VW3N4 (P-6m2)

This crystal was modelled from TaW3N4 (P-6m2; itself made from WN by substitution) by replacing Ta by V.

The geometry is from PBEsol (420 eV cutoff) under symmetry constraints. Values from the machine-learned potential PET-OMAD-S and r2SCAN follow a separate relaxation.

Computing times, on virtual CPUs of a shared Intel Xeon (Granite Rapids) server
Method | k-points | One run
PBEsol | 15×15×3 | 40 s on 1 CPU
r2SCAN | 15×15×3 | 24 s on 1 CPU
PET-OMAD-S | n/a | under 1 s on 1 CPU
One run is the wall time to compute the 8-atom cell from scratch, at fixed geometry with those k-points, plus any analysis of its bands, orbitals and charges, which differs between methods.

The density of states is a broadened average over interpolated bands, and can be 20% or more from the value at the Fermi level itself.

The crystal is hexagonal, P-6m2 (No. 187), with a = 2.818 Å, c = 11.236 Å. Its sites are N 2i (2/3, 1/3, 0.1168), 2i (2/3, 1/3, 0.3675); V 1a (0, 0, 0); W 2g (0, 0, 0.2422), 1b (0, 0, 1/2).

Property | PBEsol | PET-OMAD-S | r2SCAN
Formation energy (eV/atom) | −0.587 | −0.616 | −0.494
Volume per atom (Å³) | 9.66 | 9.70 | 9.79
Bulk modulus (GPa) | 391 | 351 | 385
Density of states at E_F (states/eV per atom) | 0.41 | n/a | 0.42
Shear modulus (GPa) | 210 | 152 | 206
Debye temperature from elasticity (K) | 599 | 513 | 595
Highest phonon at Γ (cm⁻¹) | 592 | 573 | 588

It has no band gap in PBEsol, and the states at the Fermi level are mainly W d and V d.

At 0 K, r2SCAN finds no imaginary vibration at the zone centre.